Relaxed structures: HfCoNiSi2

One point defect at a time was put into HfCoNiSi2: Co vacancy; Ni-on-Co antisite. The perfect cell has 25 atoms. Its lattice was held, and the atoms relaxed.

A neutral Co vacancy in HfCoNiSi2 (I-4m2), 25-atom cell, spin-polarized, relaxed in PBEsol (VASP):
{"group": "I-4", "cell": {"a": 8.246, "c": 9.631}, "sites": [["Co", "8g", 0.106, 0.2987, 0.9992], ["Hf", "2d", 0, 0.5, 0.75], ["Hf", "8g", 0.1042, 0.7965, 0.2462], ["Ni", "2a", 0, 0, 0], ["Ni", "8g", 0.1013, 0.3055, 0.5013], ["Si", "4f", 0, 0.5, 0.13], ["Si", "8g", 0.0922, 0.8176, 0.6209], ["Si", "8g", 0.0973, 0.7998, 0.8654]]}

A neutral Ni-on-Co antisite in HfCoNiSi2 (I-4m2), 25-atom cell, spin-polarized, relaxed in PBEsol (VASP):
{"group": "I-4", "cell": {"a": 8.246, "c": 9.631}, "sites": [["Co", "8g", 0.1011, 0.299, 0.0008], ["Hf", "2d", 0, 0.5, 0.75], ["Hf", "8g", 0.1004, 0.7994, 0.2483], ["Ni", "2a", 0, 0, 0], ["Ni", "2b", 0, 0, 0.5], ["Ni", "8g", 0.0996, 0.3008, 0.4998], ["Si", "4f", 0, 0.5, 0.1306], ["Si", "8g", 0.0993, 0.7992, 0.8692], ["Si", "8g", 0.1006, 0.7991, 0.6313]]}
